Relaxed structures from a DFT study of Cu on W's site in WSe2 (P63/mmc)

They can include metastable forms and reference structures, such as a clean host or a free molecule. Learned potentials proposed many of the starting structures, and made any amorphous part.

A periodic cell (CuSe76W37, charge -1, atomic moments summing to 1.6 μB), relaxed in r2SCAN+rVV10:
114
Lattice="-11.5501 -8.5737 0 -13.2001 5.7158 0 -6.6001 0 -13.1509" pbc="T T T"
Se -16.389 -7.68 -11.554
Se -9.934 -1.939 -11.552
Se -16.443 3.776 -11.552
Se -24.711 -4.771 -11.527
Se -21.405 -4.762 -11.503
Se -14.881 -4.773 -11.497
Se -26.342 -1.934 -11.547
Se -23.073 -1.908 -11.525
Se -19.786 -1.875 -11.523
Se -16.492 -1.872 -11.531
Se -13.209 -1.921 -11.526
Se -24.758 0.938 -11.526
Se -11.57 0.929 -11.547
Se -8.31 0.909 -11.535
Se -21.449 0.961 -11.532
Se -18.141 0.963 -11.528
Se -14.833 0.952 -11.53
Se -19.789 3.817 -11.527
Se -18.139 -4.76 -11.431
Cu -18.089 -7.154 -9.938
W -14.753 -6.705 -9.869
W -26.368 -3.828 -9.867
W -23.07 -3.811 -9.858
W -13.205 -3.822 -9.859
W -24.729 -0.968 -9.862
W -11.557 -0.968 -9.866
W -8.311 -1.009 -9.881
W -21.44 -0.929 -9.861
W -18.135 -0.928 -9.854
W -14.842 -0.939 -9.86
W -23.111 1.896 -9.866
W -19.796 1.913 -9.87
W -16.477 1.903 -9.865
W -13.186 1.895 -9.864
W -9.971 1.893 -9.866
W -18.067 4.706 -9.882
W -19.791 -3.74 -9.829
W -16.509 -3.727 -9.836
Se -8.269 0.937 -8.259
Se -16.437 -7.648 -8.238
Se -21.421 -4.771 -8.199
Se -14.868 -4.784 -8.214
Se -11.552 -4.776 -8.199
Se -18.142 -4.664 -8.17
Se -26.351 -1.935 -8.185
Se -23.076 -1.904 -8.196
Se -13.203 -1.918 -8.198
Se -9.921 -1.928 -8.19
Se -19.796 -1.847 -8.177
Se -16.484 -1.85 -8.171
Se -11.566 0.927 -8.184
Se -21.446 0.97 -8.2
Se -18.144 0.978 -8.199
Se -14.833 0.958 -8.196
Se -19.789 3.831 -8.23
Se -16.456 3.791 -8.189
Se -13.169 3.802 -8.2
Se -18.15 -6.663 -4.959
Se -14.85 -6.665 -4.954
Se -23.1 -3.806 -4.953
Se -19.801 -3.807 -4.958
Se -16.5 -3.808 -4.957
Se -13.201 -3.809 -4.951
Se -9.903 -3.808 -4.95
Se -18.151 -0.951 -4.953
Se -14.849 -0.951 -4.951
Se -11.552 -0.951 -4.951
Se -21.453 -0.95 -4.951
Se -8.252 -0.949 -4.957
Se -4.951 -0.948 -4.957
Se -19.803 1.909 -4.954
Se -16.501 1.908 -4.953
Se -13.201 1.909 -4.953
Se -9.9 1.908 -4.956
Se -14.851 4.768 -4.953
Se -11.551 -6.664 -4.949
W -13.201 -7.617 -3.287
W -21.45 -4.759 -3.29
W -18.149 -4.758 -3.293
W -14.85 -4.759 -3.288
W -11.552 -4.759 -3.284
W -8.252 -4.76 -3.288
W -23.101 -1.902 -3.286
W -19.801 -1.903 -3.29
W -16.5 -1.904 -3.289
W -13.2 -1.904 -3.286
W -9.9 -1.902 -3.288
W -6.601 -1.901 -3.291
W -18.151 0.956 -3.29
W -14.85 0.956 -3.289
W -11.55 0.956 -3.289
W -8.249 0.956 -3.293
W -4.95 0.957 -3.292
W -16.501 3.815 -3.29
W -13.2 3.814 -3.29
Se -14.852 -6.665 -1.624
Se -11.552 -6.665 -1.619
Se -23.1 -3.809 -1.624
Se -19.8 -3.808 -1.627
Se -16.501 -3.808 -1.624
Se -13.201 -3.809 -1.618
Se -9.902 -3.807 -1.619
Se -6.602 -3.807 -1.625
Se -18.151 -0.95 -1.626
Se -14.852 -0.951 -1.624
Se -21.45 -0.95 -1.623
Se -11.55 -0.949 -1.624
Se -8.249 -0.948 -1.626
Se -4.952 -0.948 -1.628
Se -16.502 1.908 -1.627
Se -13.2 1.909 -1.625
Se -9.899 1.908 -1.628
Se -6.6 1.91 -1.629
Se -14.852 4.766 -1.624

A periodic cell (CuSe76W37, charge +1), relaxed in r2SCAN+rVV10:
114
Lattice="-11.5501 -8.5737 0 -13.2001 5.7158 0 -6.6001 0 -13.1509" pbc="T T T"
Se -18.146 -4.572 -11.665
Se -21.442 -4.805 -11.574
Se -19.806 -1.842 -11.577
Se -8.387 0.834 -11.622
Se -11.621 0.872 -11.567
Se -14.865 -4.863 -11.463
Se -24.75 -4.81 -11.519
Se -26.405 -1.966 -11.477
Se -13.203 -1.985 -11.515
Se -9.91 -1.968 -11.537
Se -23.091 -1.945 -11.533
Se -16.481 -1.899 -11.549
Se -24.75 0.893 -11.515
Se -21.438 0.935 -11.516
Se -18.139 0.945 -11.511
Se -14.845 0.914 -11.515
Se -19.757 3.793 -11.466
Se -16.491 3.781 -11.477
Se -16.615 -7.613 -11.293
Cu -18.575 -6.427 -10.127
W -19.778 -3.745 -9.953
W -23.075 -3.862 -9.883
W -16.457 -3.766 -9.87
W -21.444 -0.984 -9.866
W -18.143 -0.976 -9.87
W -14.838 -0.995 -9.855
W -11.553 -1.003 -9.865
W -9.957 1.802 -9.946
W -23.103 1.851 -9.851
W -13.186 1.855 -9.855
W -26.37 -3.871 -9.817
W -13.194 -3.884 -9.835
W -8.273 -1.086 -9.838
W -24.718 -1.005 -9.846
W -19.79 1.875 -9.83
W -16.478 1.857 -9.833
W -14.806 -6.777 -9.738
W -18.101 4.681 -9.748
Se -18.123 -4.845 -8.373
Se -8.143 0.905 -8.38
Se -21.376 -4.834 -8.288
Se -14.864 -4.804 -8.164
Se -11.536 -4.823 -8.175
Se -23.062 -1.972 -8.197
Se -13.193 -1.961 -8.19
Se -9.928 -1.976 -8.178
Se -19.786 -1.935 -8.206
Se -16.495 -1.91 -8.184
Se -21.451 0.906 -8.184
Se -18.137 0.909 -8.179
Se -14.822 0.899 -8.18
Se -11.527 0.897 -8.196
Se -13.139 3.752 -8.186
Se -26.301 -1.979 -8.137
Se -16.432 3.714 -8.126
Se -19.797 3.758 -8.136
Se -16.342 -7.747 -8.038
Se -18.149 -6.669 -4.947
Se -14.847 -6.671 -4.945
Se -11.55 -6.667 -4.942
Se -23.097 -3.809 -4.947
Se -19.798 -3.812 -4.948
Se -16.503 -3.812 -4.949
Se -13.2 -3.812 -4.945
Se -9.9 -3.811 -4.945
Se -21.45 -0.954 -4.947
Se -18.15 -0.953 -4.945
Se -14.851 -0.953 -4.947
Se -11.549 -0.951 -4.947
Se -4.948 -0.957 -4.944
Se -8.249 -0.948 -4.949
Se -19.799 1.904 -4.945
Se -16.5 1.904 -4.944
Se -13.199 1.907 -4.946
Se -9.897 1.907 -4.949
Se -14.849 4.764 -4.943
W -13.198 -7.62 -3.279
W -21.449 -4.761 -3.284
W -18.149 -4.764 -3.283
W -14.851 -4.763 -3.285
W -11.549 -4.762 -3.28
W -8.248 -4.766 -3.285
W -23.098 -1.904 -3.282
W -19.8 -1.906 -3.284
W -16.5 -1.906 -3.284
W -13.2 -1.903 -3.286
W -9.897 -1.903 -3.286
W -6.6 -1.906 -3.283
W -18.149 0.952 -3.282
W -14.848 0.953 -3.283
W -11.547 0.956 -3.284
W -8.248 0.955 -3.283
W -4.949 0.951 -3.285
W -16.498 3.809 -3.281
W -13.195 3.812 -3.284
Se -14.853 -6.669 -1.62
Se -11.548 -6.668 -1.615
Se -23.098 -3.808 -1.617
Se -19.801 -3.811 -1.62
Se -16.501 -3.811 -1.621
Se -13.203 -3.806 -1.622
Se -9.895 -3.809 -1.623
Se -6.601 -3.813 -1.619
Se -21.45 -0.955 -1.618
Se -18.151 -0.955 -1.62
Se -14.851 -0.953 -1.623
Se -11.549 -0.951 -1.624
Se -8.25 -0.951 -1.621
Se -4.95 -0.955 -1.62
Se -16.499 1.903 -1.619
Se -13.198 1.907 -1.62
Se -9.9 1.908 -1.62
Se -6.599 1.904 -1.621
Se -14.847 4.761 -1.621

A periodic cell (CuSe76W37, charge +1), relaxed in r2SCAN+rVV10:
114
Lattice="-11.5501 -8.5737 0 -13.2001 5.7158 0 -6.6001 0 -13.1509" pbc="T T T"
Se -16.34 -7.694 -11.632
Se -26.329 -1.951 -11.557
Se -16.481 3.773 -11.556
Se -24.729 -4.784 -11.535
Se -21.425 -4.793 -11.48
Se -14.938 -4.784 -11.487
Se -9.976 -1.977 -11.547
Se -23.095 -1.926 -11.51
Se -19.822 -1.871 -11.513
Se -16.532 -1.893 -11.529
Se -13.236 -1.943 -11.531
Se -24.785 0.923 -11.519
Se -21.481 0.943 -11.524
Se -14.863 0.937 -11.539
Se -11.573 0.919 -11.54
Se -8.31 0.857 -11.536
Se -18.179 0.951 -11.531
Se -19.81 3.805 -11.545
Se -18.204 -4.744 -11.443
Cu -18.162 -6.97 -9.93
W -14.799 -6.765 -9.928
W -26.391 -3.841 -9.877
W -13.236 -3.841 -9.858
W -14.867 -0.961 -9.866
W -11.588 -0.983 -9.866
W -8.331 -1.004 -9.926
W -23.135 1.879 -9.852
W -19.83 1.908 -9.871
W -16.514 1.887 -9.874
W -13.218 1.89 -9.873
W -18.109 4.711 -9.878
W -23.1 -3.833 -9.846
W -19.821 -3.743 -9.842
W -16.561 -3.719 -9.787
W -24.755 -0.975 -9.849
W -21.472 -0.943 -9.841
W -18.162 -0.938 -9.848
W -9.986 1.853 -9.809
Se -16.518 -7.673 -8.28
Se -21.443 -4.777 -8.179
Se -14.909 -4.831 -8.229
Se -11.584 -4.784 -8.186
Se -26.397 -1.95 -8.194
Se -23.107 -1.923 -8.18
Se -19.816 -1.863 -8.165
Se -13.233 -1.937 -8.198
Se -9.93 -1.918 -8.195
Se -16.498 -1.824 -8.156
Se -14.863 0.948 -8.206
Se -11.634 0.909 -8.18
Se -21.469 0.963 -8.184
Se -18.177 0.978 -8.198
Se -8.331 0.974 -8.245
Se -19.826 3.837 -8.239
Se -16.486 3.77 -8.204
Se -13.204 3.783 -8.196
Se -18.132 -4.635 -8.132
Se -18.149 -6.666 -4.952
Se -23.099 -3.809 -4.951
Se -19.798 -3.808 -4.95
Se -16.497 -3.808 -4.951
Se -9.902 -3.809 -4.95
Se -21.45 -0.951 -4.951
Se -8.25 -0.949 -4.952
Se -4.95 -0.95 -4.954
Se -19.801 1.91 -4.953
Se -16.5 1.907 -4.951
Se -9.9 1.905 -4.953
Se -14.849 -6.668 -4.95
Se -11.549 -6.667 -4.948
Se -13.201 -3.811 -4.949
Se -18.148 -0.951 -4.949
Se -14.848 -0.952 -4.948
Se -11.551 -0.952 -4.949
Se -13.201 1.907 -4.949
Se -14.851 4.765 -4.95
W -13.199 -7.619 -3.287
W -21.449 -4.761 -3.29
W -18.146 -4.761 -3.289
W -14.848 -4.761 -3.287
W -11.55 -4.761 -3.286
W -8.249 -4.76 -3.291
W -23.098 -1.903 -3.286
W -19.798 -1.902 -3.289
W -16.497 -1.904 -3.286
W -13.199 -1.905 -3.286
W -9.899 -1.903 -3.288
W -6.6 -1.902 -3.289
W -18.15 0.956 -3.29
W -14.85 0.954 -3.287
W -11.55 0.955 -3.288
W -8.248 0.955 -3.289
W -4.949 0.955 -3.289
W -16.501 3.813 -3.289
W -13.199 3.813 -3.29
Se -14.849 -6.667 -1.626
Se -11.549 -6.666 -1.623
Se -23.099 -3.811 -1.628
Se -19.799 -3.809 -1.627
Se -16.498 -3.81 -1.623
Se -13.199 -3.81 -1.62
Se -9.9 -3.809 -1.625
Se -6.603 -3.809 -1.627
Se -18.149 -0.95 -1.627
Se -14.849 -0.952 -1.623
Se -11.55 -0.952 -1.625
Se -8.25 -0.95 -1.626
Se -4.951 -0.951 -1.628
Se -21.447 -0.949 -1.626
Se -16.501 1.906 -1.628
Se -13.2 1.908 -1.626
Se -9.899 1.907 -1.627
Se -6.6 1.908 -1.626
Se -14.852 4.764 -1.625

A periodic cell (CuSe36W17, charge +1), relaxed in r2SCAN+rVV10:
54
Lattice="9.9001 0 0 4.95 8.5737 0 0 0 13.1509" pbc="T T T"
Se 8.292 6.7 1.523
Se 4.979 0.937 1.583
Se 3.279 3.8 1.646
Se 6.623 3.798 1.637
Se 9.89 3.907 1.642
Se 4.952 6.668 1.623
Se 11.541 6.702 1.581
Se 1.705 0.902 1.653
Se 8.297 0.958 1.744
W 3.371 1.85 3.277
W 6.539 1.901 3.304
Cu 10.293 2.143 3.259
W 4.962 4.762 3.288
W 8.171 4.925 3.289
W 11.536 4.862 3.278
W 6.682 7.464 3.283
W 13.176 7.546 3.296
W 9.893 7.625 3.288
Se 1.668 0.911 4.886
Se 8.236 0.931 4.904
Se 3.271 3.794 4.916
Se 9.885 3.893 4.905
Se 4.949 0.934 4.998
Se 6.62 3.809 4.951
Se 4.955 6.665 4.953
Se 8.287 6.704 5.048
Se 11.535 6.69 4.998
Se 3.304 1.908 8.2
Se 6.606 1.907 8.198
Se 9.905 1.908 8.198
Se 4.952 4.763 8.201
Se 8.254 4.763 8.204
Se 11.555 4.765 8.199
Se 6.602 7.624 8.204
Se 9.907 7.627 8.207
Se 13.206 7.625 8.2
W 1.657 0.963 9.864
W 4.96 0.964 9.862
W 8.262 0.96 9.862
W 3.308 3.816 9.863
W 6.608 3.815 9.863
W 9.911 3.816 9.862
W 4.956 6.674 9.862
W 8.259 6.675 9.862
W 11.564 6.673 9.862
Se 3.304 1.907 11.526
Se 6.608 1.907 11.525
Se 9.904 1.908 11.527
Se 4.952 4.763 11.524
Se 8.254 4.764 11.521
Se 11.555 4.765 11.525
Se 6.602 7.624 11.521
Se 9.909 7.624 11.518
Se 13.205 7.625 11.527

A periodic cell (CuSe76W37, charge +1), relaxed in r2SCAN+rVV10:
114
Lattice="-11.5501 -8.5737 0 -13.2001 5.7158 0 -6.6001 0 -13.1509" pbc="T T T"
Se -16.316 -7.725 -11.665
Se -18.147 -4.549 -11.661
Se -14.843 -4.76 -11.583
Se -26.305 -1.942 -11.577
Se -19.81 -1.85 -11.551
Se -16.482 -1.804 -11.577
Se -16.468 3.784 -11.555
Se -24.718 -4.777 -11.514
Se -21.429 -4.811 -11.464
Se -23.078 -1.921 -11.517
Se -13.189 -1.893 -11.523
Se -9.896 -1.885 -11.475
Se -11.527 0.946 -11.475
Se -24.738 0.95 -11.534
Se -21.456 0.968 -11.506
Se -18.172 0.987 -11.517
Se -14.838 0.963 -11.52
Se -19.841 3.845 -11.464
Se -8.112 1.03 -11.26
Cu -17.719 -6.419 -10.156
W -14.778 -6.734 -9.962
W -16.517 -3.714 -9.961
W -26.384 -3.817 -9.872
W -13.21 -3.821 -9.89
W -19.84 -3.717 -9.864
W -24.737 -0.958 -9.867
W -18.146 -0.933 -9.873
W -14.85 -0.948 -9.862
W -16.498 1.908 -9.858
W -18.102 4.674 -9.864
W -23.087 -3.819 -9.833
W -11.569 -0.962 -9.817
W -21.451 -0.943 -9.849
W -23.119 1.893 -9.84
W -19.816 1.921 -9.829
W -13.207 1.902 -9.839
W -8.305 -0.984 -9.728
W -9.946 1.865 -9.73
Se -16.585 -7.622 -8.398
Se -18.185 -4.837 -8.396
Se -14.91 -4.8 -8.302
Se -11.586 -4.779 -8.198
Se -21.433 -4.747 -8.151
Se -26.402 -1.911 -8.211
Se -23.1 -1.901 -8.184
Se -19.792 -1.858 -8.184
Se -16.509 -1.907 -8.207
Se -13.234 -1.943 -8.189
Se -14.864 0.945 -8.186
Se -21.467 0.953 -8.172
Se -18.148 0.959 -8.19
Se -16.462 3.795 -8.182
Se -13.201 3.812 -8.182
Se -9.966 -1.967 -8.129
Se -11.632 0.927 -8.127
Se -19.779 3.813 -8.145
Se -8.415 0.852 -8.017
Se -18.151 -6.671 -4.951
Se -14.853 -6.672 -4.953
Se -19.797 -3.813 -4.953
Se -16.503 -3.815 -4.955
Se -13.201 -3.813 -4.951
Se -21.45 -0.953 -4.95
Se -18.148 -0.953 -4.952
Se -14.85 -0.953 -4.952
Se -8.25 -0.954 -4.95
Se -4.948 -0.949 -4.951
Se -19.799 1.907 -4.951
Se -9.904 1.906 -4.951
Se -11.549 -6.667 -4.949
Se -23.1 -3.81 -4.949
Se -9.901 -3.811 -4.948
Se -11.55 -0.952 -4.949
Se -16.499 1.908 -4.95
Se -13.202 1.907 -4.949
Se -14.851 4.765 -4.95
W -13.2 -7.619 -3.288
W -21.45 -4.763 -3.288
W -18.148 -4.766 -3.287
W -14.852 -4.766 -3.291
W -11.551 -4.764 -3.285
W -8.248 -4.763 -3.289
W -23.1 -1.904 -3.285
W -19.797 -1.906 -3.29
W -16.499 -1.908 -3.291
W -13.202 -1.906 -3.289
W -9.899 -1.904 -3.288
W -6.597 -1.904 -3.287
W -18.148 0.955 -3.289
W -14.851 0.954 -3.287
W -11.552 0.955 -3.286
W -8.252 0.953 -3.29
W -4.949 0.954 -3.285
W -16.499 3.814 -3.286
W -13.202 3.812 -3.288
Se -14.848 -6.669 -1.622
Se -11.55 -6.668 -1.62
Se -23.102 -3.813 -1.626
Se -19.799 -3.811 -1.627
Se -16.499 -3.813 -1.626
Se -13.206 -3.811 -1.628
Se -9.898 -3.809 -1.626
Se -6.598 -3.81 -1.625
Se -21.445 -0.953 -1.626
Se -18.147 -0.953 -1.629
Se -14.852 -0.954 -1.626
Se -11.552 -0.952 -1.626
Se -8.249 -0.952 -1.626
Se -4.949 -0.952 -1.623
Se -16.5 1.907 -1.624
Se -13.203 1.908 -1.623
Se -9.901 1.906 -1.625
Se -6.601 1.904 -1.624
Se -14.85 4.768 -1.621

A periodic cell (CuSe76W37, atomic moments summing to 0.8 μB), relaxed in r2SCAN+rVV10:
114
Lattice="-11.5501 -8.5737 0 -13.2001 5.7158 0 -6.6001 0 -13.1509" pbc="T T T"
Se -16.43 -7.691 -11.524
Se -24.735 -4.793 -11.529
Se -21.444 -4.774 -11.52
Se -14.924 -4.822 -11.482
Se -18.165 -4.665 -11.527
Se -26.347 -1.952 -11.549
Se -23.093 -1.922 -11.53
Se -19.811 -1.868 -11.537
Se -16.505 -1.861 -11.546
Se -13.217 -1.944 -11.525
Se -9.93 -1.934 -11.543
Se -24.776 0.929 -11.532
Se -14.843 0.936 -11.529
Se -11.567 0.919 -11.541
Se -8.245 0.939 -11.478
Se -21.47 0.952 -11.534
Se -18.16 0.961 -11.53
Se -19.801 3.801 -11.533
Se -16.466 3.767 -11.545
W -14.799 -6.804 -9.866
W -13.224 -3.85 -9.864
W -26.379 -3.84 -9.866
W -23.095 -3.829 -9.863
W -19.844 -3.74 -9.856
W -16.552 -3.718 -9.86
W -24.74 -0.973 -9.865
W -14.854 -0.966 -9.862
W -11.566 -0.978 -9.864
W -8.285 -1.022 -9.866
W -21.462 -0.945 -9.865
W -18.152 -0.938 -9.862
W -23.128 1.886 -9.866
W -19.818 1.901 -9.867
W -16.49 1.885 -9.864
W -13.195 1.877 -9.863
W -9.954 1.88 -9.863
W -18.113 4.673 -9.875
Cu -18.358 -6.424 -9.827
Se -16.442 -7.677 -8.223
Se -21.449 -4.775 -8.2
Se -14.921 -4.823 -8.243
Se -11.573 -4.786 -8.198
Se -18.172 -4.641 -8.169
Se -26.346 -1.951 -8.182
Se -23.093 -1.92 -8.199
Se -19.814 -1.86 -8.186
Se -16.504 -1.858 -8.176
Se -13.216 -1.944 -8.202
Se -9.928 -1.934 -8.189
Se -14.844 0.937 -8.197
Se -11.567 0.918 -8.185
Se -8.247 0.932 -8.245
Se -21.47 0.954 -8.199
Se -18.161 0.964 -8.199
Se -19.797 3.805 -8.207
Se -16.473 3.774 -8.189
Se -13.186 3.782 -8.198
Se -18.148 -6.669 -4.955
Se -14.848 -6.671 -4.954
Se -23.1 -3.81 -4.951
Se -19.802 -3.809 -4.951
Se -16.499 -3.81 -4.953
Se -13.201 -3.813 -4.952
Se -9.9 -3.811 -4.951
Se -21.45 -0.953 -4.951
Se -18.15 -0.952 -4.951
Se -14.849 -0.953 -4.952
Se -11.55 -0.953 -4.953
Se -8.249 -0.952 -4.955
Se -4.949 -0.953 -4.953
Se -19.8 1.905 -4.952
Se -16.5 1.906 -4.952
Se -13.2 1.907 -4.952
Se -9.898 1.905 -4.954
Se -11.547 -6.669 -4.949
Se -14.85 4.764 -4.95
W -13.198 -7.62 -3.288
W -21.451 -4.763 -3.288
W -18.148 -4.763 -3.291
W -14.849 -4.765 -3.289
W -11.549 -4.763 -3.288
W -8.249 -4.764 -3.289
W -23.097 -1.906 -3.286
W -19.799 -1.904 -3.288
W -16.498 -1.905 -3.289
W -13.199 -1.905 -3.29
W -9.898 -1.904 -3.291
W -6.599 -1.904 -3.289
W -18.149 0.954 -3.289
W -14.849 0.954 -3.289
W -11.548 0.954 -3.29
W -8.248 0.954 -3.291
W -4.947 0.953 -3.291
W -16.499 3.811 -3.288
W -13.198 3.812 -3.288
Se -14.849 -6.67 -1.624
Se -11.548 -6.668 -1.623
Se -23.099 -3.811 -1.622
Se -19.8 -3.812 -1.627
Se -16.5 -3.812 -1.627
Se -13.2 -3.811 -1.626
Se -9.9 -3.809 -1.626
Se -6.601 -3.812 -1.626
Se -21.449 -0.954 -1.622
Se -18.148 -0.953 -1.627
Se -14.849 -0.953 -1.627
Se -11.549 -0.953 -1.628
Se -8.249 -0.952 -1.628
Se -4.95 -0.952 -1.626
Se -16.499 1.905 -1.626
Se -13.199 1.906 -1.626
Se -9.899 1.904 -1.627
Se -6.599 1.905 -1.629
Se -14.85 4.765 -1.624

A periodic cell (CuSe76W37, atomic moments summing to 1 μB), relaxed in r2SCAN+rVV10:
114
Lattice="-11.5501 -8.5737 0 -13.2001 5.7158 0 -6.6001 0 -13.1509" pbc="T T T"
Se -9.954 -1.951 -11.554
Se -16.466 3.805 -11.551
Se -16.45 -7.636 -11.531
Se -24.717 -4.757 -11.526
Se -21.38 -4.779 -11.484
Se -14.871 -4.756 -11.502
Se -18.126 -4.706 -11.459
Se -26.364 -1.92 -11.547
Se -23.08 -1.912 -11.526
Se -19.791 -1.858 -11.526
Se -16.492 -1.85 -11.535
Se -13.217 -1.913 -11.529
Se -24.762 0.935 -11.528
Se -11.594 0.93 -11.547
Se -8.343 0.876 -11.541
Se -21.456 0.96 -11.531
Se -18.148 0.975 -11.53
Se -14.847 0.971 -11.531
Se -19.801 3.816 -11.533
Cu -18.198 -6.996 -9.932
W -14.771 -6.682 -9.866
W -26.382 -3.813 -9.867
W -23.069 -3.812 -9.857
W -13.205 -3.816 -9.859
W -24.738 -0.967 -9.861
W -11.572 -0.966 -9.866
W -8.326 -1.028 -9.881
W -21.451 -0.933 -9.86
W -18.141 -0.916 -9.854
W -14.846 -0.924 -9.86
W -9.968 1.839 -9.863
W -23.12 1.891 -9.865
W -19.804 1.917 -9.869
W -16.493 1.923 -9.866
W -13.199 1.913 -9.864
W -18.104 4.722 -9.881
W -19.748 -3.713 -9.829
W -16.481 -3.7 -9.836
Se -16.495 -7.607 -8.261
Se -21.395 -4.787 -8.215
Se -14.859 -4.766 -8.205
Se -11.556 -4.779 -8.196
Se -18.125 -4.623 -8.158
Se -26.37 -1.922 -8.183
Se -23.082 -1.909 -8.193
Se -13.211 -1.91 -8.195
Se -9.941 -1.938 -8.186
Se -19.799 -1.831 -8.173
Se -16.483 -1.828 -8.168
Se -11.593 0.928 -8.183
Se -8.311 0.903 -8.238
Se -21.454 0.969 -8.198
Se -18.15 0.989 -8.197
Se -14.848 0.977 -8.196
Se -19.801 3.829 -8.222
Se -16.477 3.816 -8.191
Se -13.175 3.816 -8.199
Se -18.15 -6.665 -4.958
Se -14.85 -6.667 -4.953
Se -23.099 -3.808 -4.951
Se -19.8 -3.807 -4.955
Se -16.497 -3.808 -4.954
Se -13.199 -3.81 -4.95
Se -18.15 -0.952 -4.951
Se -14.849 -0.951 -4.95
Se -11.55 -0.952 -4.95
Se -8.251 -0.952 -4.955
Se -4.951 -0.95 -4.956
Se -19.802 1.907 -4.952
Se -16.5 1.907 -4.952
Se -13.2 1.907 -4.951
Se -9.9 1.907 -4.955
Se -14.85 4.766 -4.951
Se -11.55 -6.666 -4.948
Se -9.901 -3.81 -4.95
Se -21.452 -0.951 -4.949
W -13.2 -7.619 -3.286
W -21.449 -4.76 -3.289
W -18.148 -4.76 -3.292
W -14.848 -4.761 -3.287
W -11.549 -4.761 -3.284
W -8.25 -4.761 -3.287
W -23.1 -1.903 -3.285
W -19.8 -1.903 -3.288
W -16.498 -1.904 -3.288
W -13.199 -1.905 -3.287
W -9.899 -1.904 -3.288
W -6.6 -1.903 -3.29
W -18.15 0.955 -3.289
W -14.849 0.955 -3.288
W -11.55 0.955 -3.288
W -8.249 0.955 -3.292
W -4.95 0.955 -3.292
W -16.501 3.813 -3.289
W -13.199 3.813 -3.289
Se -14.852 -6.667 -1.624
Se -11.551 -6.667 -1.619
Se -23.1 -3.809 -1.623
Se -19.799 -3.809 -1.626
Se -16.498 -3.81 -1.625
Se -13.199 -3.809 -1.62
Se -9.9 -3.809 -1.62
Se -6.601 -3.808 -1.625
Se -21.45 -0.951 -1.622
Se -18.15 -0.951 -1.625
Se -14.85 -0.951 -1.624
Se -11.549 -0.951 -1.624
Se -8.249 -0.95 -1.627
Se -4.951 -0.95 -1.627
Se -16.501 1.907 -1.626
Se -13.2 1.908 -1.625
Se -9.899 1.907 -1.627
Se -6.6 1.908 -1.629
Se -14.851 4.763 -1.625

A periodic cell (CuSe36W17, charge +1), relaxed in HSE06:
54
Lattice="9.9001 0 0 4.95 8.5737 0 0 0 13.1509" pbc="T T T"
Se 4.982 0.911 1.536
Se 8.316 6.64 1.539
Se 1.795 0.822 1.588
Se 6.6 3.833 1.643
Se 4.939 6.666 1.617
Se 11.52 6.676 1.587
Se 8.244 0.978 1.671
Se 3.219 3.791 1.668
Se 9.859 3.834 1.741
Cu 9.96 1.573 3.151
W 6.711 7.477 3.24
W 3.419 1.83 3.251
W 6.494 1.925 3.268
W 4.927 4.759 3.276
W 8.159 4.886 3.328
W 11.483 4.865 3.312
W 9.902 7.629 3.278
W 13.149 7.577 3.256
Se 1.694 0.903 4.81
Se 8.316 1.042 4.785
Se 3.236 3.771 4.891
Se 6.572 3.823 4.944
Se 4.948 6.693 4.895
Se 4.967 0.92 4.993
Se 9.843 3.991 5.005
Se 8.275 6.723 5.023
Se 11.543 6.724 4.978
Se 3.297 1.909 8.204
Se 6.601 1.91 8.204
Se 9.9 1.91 8.203
Se 4.944 4.768 8.203
Se 8.245 4.767 8.203
Se 11.549 4.767 8.2
Se 6.596 7.627 8.205
Se 9.901 7.628 8.207
Se 13.199 7.628 8.202
W 9.904 3.821 9.85
W 1.653 0.963 9.855
W 4.955 0.965 9.853
W 8.258 0.964 9.853
W 3.302 3.821 9.852
W 6.602 3.822 9.853
W 4.952 6.678 9.852
W 8.253 6.677 9.851
W 11.557 6.676 9.851
Se 3.299 1.911 11.501
Se 6.6 1.911 11.501
Se 9.9 1.913 11.503
Se 4.945 4.767 11.502
Se 8.249 4.766 11.5
Se 11.546 4.766 11.503
Se 6.597 7.622 11.5
Se 9.902 7.624 11.497
Se 13.198 7.626 11.502

A periodic cell (CuSe36W17, net moment 1 μB), relaxed in HSE06:
54
Lattice="9.9001 0 0 4.95 8.5737 0 0 0 13.1509" pbc="T T T"
Se 1.804 0.841 1.558
Se 4.942 0.911 1.568
Se 8.114 0.9 1.565
Se 8.321 6.597 1.602
Se 11.503 6.626 1.616
Se 4.95 6.681 1.631
Se 3.249 3.812 1.69
Se 6.623 3.842 1.67
Se 9.893 3.705 1.833
Cu 9.921 1.457 3.074
W 6.709 7.566 3.234
W 13.117 7.603 3.248
W 3.407 1.864 3.283
W 6.493 1.9 3.259
W 4.939 4.772 3.294
W 9.905 7.617 3.3
W 8.212 4.835 3.384
W 11.526 4.836 3.362
Se 1.669 0.975 4.824
Se 8.289 1.02 4.798
Se 3.287 3.796 4.94
Se 4.958 6.734 4.882
Se 4.976 0.928 4.993
Se 6.579 3.809 4.96
Se 8.254 6.74 5.006
Se 11.556 6.729 4.991
Se 9.868 3.99 5.075
Se 3.297 1.907 8.213
Se 6.602 1.907 8.214
Se 9.9 1.906 8.213
Se 4.949 4.768 8.212
Se 8.247 4.766 8.211
Se 11.55 4.765 8.21
Se 6.597 7.627 8.215
Se 9.9 7.624 8.216
Se 13.2 7.627 8.213
W 1.653 0.96 9.867
W 4.954 0.961 9.864
W 8.256 0.96 9.867
W 3.303 3.818 9.862
W 6.603 3.819 9.864
W 9.904 3.818 9.86
W 4.954 6.676 9.864
W 8.252 6.673 9.863
W 11.557 6.673 9.863
Se 3.3 1.911 11.514
Se 6.598 1.909 11.515
Se 9.9 1.91 11.518
Se 4.948 4.766 11.515
Se 8.252 4.762 11.514
Se 11.548 4.763 11.515
Se 6.6 7.62 11.515
Se 9.901 7.621 11.511
Se 13.198 7.622 11.515
